Relaxed structures: Ti7VSi8

In Ti7VSi8, one Ti atom in 14 (site 5 of 5) was replaced by Mn or Ta. All runs used one cell of 32 atoms, in which the atoms and the lattice relaxed.

Mn substituting for Ti (site 5 of 5) in Ti7VSi8 (Pmmm), 1 in 14, spin-polarized, relaxed in r2SCAN:
{"group": "Fmmm", "cell": {"a": 8.236, "b": 14.444, "c": 15.128}, "sites": [["Mn", "4b", 0, 0, 0.5], ["Si", "16j", 0.25, 0.25, 0.1242], ["Si", "16m", 0, 0.1248, 0.3772], ["Si", "16m", 0, 0.1271, 0.1234], ["Si", "16n", 0.2467, 0, 0.3769], ["Ti", "4a", 0, 0, 0], ["Ti", "8c", 0, 0.25, 0.25], ["Ti", "8i", 0, 0, 0.2466], ["Ti", "16k", 0.25, 0.125, 0.25], ["Ti", "16o", 0.2439, 0.1276, 0.5], ["V", "8h", 0, 0.246, 0]]}

Mn substituting for Ti (site 5 of 5) in Ti7VSi8 (Pmmm), 1 in 14, spin-polarized, relaxed in PBEsol:
{"group": "Fmmm", "cell": {"a": 8.232, "b": 14.285, "c": 15.011}, "sites": [["Mn", "4b", 0, 0, 0.5], ["Si", "16j", 0.25, 0.25, 0.1238], ["Si", "16m", 0, 0.1235, 0.3782], ["Si", "16m", 0, 0.127, 0.1232], ["Si", "16n", 0.2455, 0, 0.3773], ["Ti", "4a", 0, 0, 0], ["Ti", "8c", 0, 0.25, 0.25], ["Ti", "8i", 0, 0, 0.2462], ["Ti", "16k", 0.25, 0.1247, 0.25], ["Ti", "16o", 0.2432, 0.1268, 0.5], ["V", "8h", 0, 0.2456, 0]]}

Mn substituting for Ti (site 5 of 5) in Ti7VSi8 (Pmmm), 1 in 14, spin-polarized, relaxed in HSE06:
{"group": "Fmmm", "cell": {"a": 8.366, "b": 14.432, "c": 15.091}, "sites": [["Mn", "4b", 0, 0, 0.5], ["Si", "16j", 0.25, 0.25, 0.1249], ["Si", "16m", 0, 0.1251, 0.1254], ["Si", "16m", 0, 0.1275, 0.3766], ["Si", "16n", 0.2436, 0, 0.1246], ["Ti", "4a", 0, 0, 0], ["Ti", "8c", 0, 0.25, 0.25], ["Ti", "8i", 0, 0, 0.2509], ["Ti", "16k", 0.25, 0.1255, 0.25], ["Ti", "16o", 0.2467, 0.1272, 0.5], ["V", "8h", 0, 0.2455, 0]]}

Ta substituting for Ti (site 5 of 5) in Ti7VSi8 (Pmmm), 1 in 14, relaxed in r2SCAN:
{"group": "Fmmm", "cell": {"a": 8.39, "b": 14.338, "c": 15.159}, "sites": [["Si", "16j", 0.25, 0.25, 0.125], ["Si", "16m", 0, 0.1265, 0.1243], ["Si", "16m", 0, 0.1288, 0.376], ["Si", "16n", 0.2435, 0, 0.1241], ["Ta", "4b", 0, 0, 0.5], ["Ti", "4a", 0, 0, 0], ["Ti", "8c", 0, 0.25, 0.25], ["Ti", "8i", 0, 0, 0.253], ["Ti", "16k", 0.25, 0.1255, 0.25], ["Ti", "16o", 0.2481, 0.1286, 0], ["V", "8h", 0, 0.2497, 0.5]]}

Ta substituting for Ti (site 5 of 5) in Ti7VSi8 (Pmmm), 1 in 14, relaxed in PBEsol:
{"group": "Fmmm", "cell": {"a": 8.38, "b": 14.196, "c": 15.097}, "sites": [["Si", "16j", 0.25, 0.25, 0.1249], ["Si", "16m", 0, 0.1267, 0.1242], ["Si", "16m", 0, 0.1288, 0.3757], ["Si", "16n", 0.2439, 0, 0.1241], ["Ta", "4b", 0, 0, 0.5], ["Ti", "4a", 0, 0, 0], ["Ti", "8c", 0, 0.25, 0.25], ["Ti", "8i", 0, 0, 0.2526], ["Ti", "16k", 0.25, 0.1254, 0.25], ["Ti", "16o", 0.2483, 0.1284, 0], ["V", "8h", 0, 0.2497, 0.5]]}

Ta substituting for Ti (site 5 of 5) in Ti7VSi8 (Pmmm), 1 in 14, relaxed in HSE06:
{"group": "Fmmm", "cell": {"a": 8.611, "b": 14.152, "c": 15.027}, "sites": [["Si", "16j", 0.25, 0.25, 0.1255], ["Si", "16m", 0, 0.1268, 0.124], ["Si", "16m", 0, 0.1292, 0.3759], ["Si", "16n", 0.2433, 0, 0.1236], ["Ta", "4b", 0, 0, 0.5], ["Ti", "4a", 0, 0, 0], ["Ti", "8c", 0, 0.25, 0.25], ["Ti", "8i", 0, 0, 0.2527], ["Ti", "16k", 0.25, 0.1253, 0.25], ["Ti", "16o", 0.2481, 0.1288, 0], ["V", "8h", 0, 0.2498, 0.5]]}
